Orthorhombic HfGe3Zr4N2 from first principles

HfGe3Zr4N2 was modelled from Hf2Zr2N (P4/mmm) by replacing 75% of the Hf by Ti in an ordered pattern, then replacing Ti by Ge.

The geometry is from r2SCAN (our DFT code, 500 eV cutoff) under symmetry constraints. Values from PBEsol (our DFT code) and the machine-learned potential MACE-MPA-0 follow a separate relaxation.

Computing times, on virtual CPUs of a shared AMD EPYC server
Method | k-points | One run
r2SCAN (our DFT code) | 7×7×7 | 83 s on 1 CPU
PBEsol (our DFT code) | 7×7×7 | 43 s on 1 CPU
MS-B86bl (VASP) | 7×7×7 | not given
r2SCAN+SOC (our DFT code) | 7×7×7 | 2.6 min on 2 CPUs
HSE03 (our DFT code) | 7×7×7 | 59 s on 12 CPUs
MACE-MPA-0 | n/a | under 1 s on 1 CPU
One run is the wall time to compute the 10-atom cell from scratch, at fixed geometry with those k-points, plus any analysis of its bands, orbitals and charges, which differs between methods.

The cell's proportions changed by 24% as it relaxed. A machine-learned potential finds that this structure, once disturbed, distorts and gains at least 65 meV per atom. The density of states is a broadened average over interpolated bands, and can be 20% or more from the value at the Fermi level itself.

The crystal is orthorhombic (Fmmm). Its primitive cell in extended XYZ format, in Å:
10
Lattice="-4.2234 4.8684 0 -4.2234 -4.8684 0 4.2234 0 4.279" pbc="T T T"
N -0.038 0 2.139
N -4.186 0 2.139
Zr 0 0 0
Zr -4.223 0 0
Zr -2.112 -2.434 0
Zr -2.112 2.434 0
Ge 0 2.434 2.139
Ge 0 -2.434 2.139
Ge 2.112 0 2.139
Hf -2.112 0 2.139

Property | Method and value
Formation energy (eV/atom) | r2SCAN gives −0.377, PBEsol gives −0.441, MACE-MPA-0 gives −0.409
Volume per atom (Å³) | r2SCAN gives 17.60, PBEsol gives 17.08, MACE-MPA-0 gives 17.85
Bulk modulus (GPa) | PBEsol gives 118, MACE-MPA-0 gives 110
Density of states at E_F (states/eV per atom) | r2SCAN gives 0.65, PBEsol gives 0.65
Shear modulus (GPa) | PBEsol gives 48, MACE-MPA-0 gives 46
Debye temperature from elasticity (K) | PBEsol gives 323, MACE-MPA-0 gives 321

It has no band gap in r2SCAN. It has none in HSE03 either.

At 0 K, r2SCAN finds it unstable, with imaginary vibration at the zone centre (down to 168i cm⁻¹).